Relaxed structures: Al

One point defect at a time was put into strained Al: Al vacancy; N interstitial. The perfect cell has 36 atoms. Its lattice was held, and the atoms relaxed.

Al (P63/mmc), under -2.4% of biaxial strain in the (0001) plane, relaxed in PBE (VASP):
{"group": "P6_3/mmc", "cell": {"a": 2.788, "c": 4.812}, "sites": [["Al", "2d", "1/3", "2/3", 0.75]]}

A neutral Al vacancy in Al (P63/mmc), under -2.4% of biaxial strain in the (0001) plane, 36-atom cell, relaxed in PBE (VASP):
{"group": "P-6m2", "cell": {"a": 8.365, "c": 9.625}, "sites": [["Al", "1b", 0, 0, 0.5], ["Al", "1c", "1/3", "2/3", 0], ["Al", "1d", "1/3", "2/3", 0.5], ["Al", "1e", "2/3", "1/3", 0], ["Al", "1f", "2/3", "1/3", 0.5], ["Al", "6l", 0.3302, 0.0012, 0], ["Al", "6m", 0.3325, 0.0002, 0.5], ["Al", "6n", 0.2206, 0.1103, 0.2455], ["Al", "6n", 0.222, 0.444, 0.2487], ["Al", "6n", 0.5558, 0.1115, 0.2502]]}

A neutral N interstitial in Al (P63/mmc), under -2.4% of biaxial strain in the (0001) plane, 36-atom cell, relaxed in PBE (VASP):
{"group": "P3m1", "cell": {"a": 8.365, "c": 9.625}, "sites": [["Al", "1a", 0, 0, 0.1262], ["Al", "1a", 0, 0, 0.6311], ["Al", "1b", "1/3", "2/3", 0.1067], ["Al", "1b", "1/3", "2/3", 0.6246], ["Al", "1c", "2/3", "1/3", 0.128], ["Al", "1c", "2/3", "1/3", 0.6283], ["Al", "3d", 0.0899, 0.5449, 0.3653], ["Al", "3d", 0.108, 0.216, 0.377], ["Al", "3d", 0.1105, 0.5553, 0.8716], ["Al", "3d", 0.1112, 0.2223, 0.8776], ["Al", "3d", 0.4442, 0.2221, 0.3796], ["Al", "3d", 0.4451, 0.2225, 0.8766], ["Al", "6e", 0.0006, 0.3329, 0.1252], ["Al", "6e", 0.3316, 0.0011, 0.6271], ["N", "1b", "1/3", "2/3", 0.4251]]}
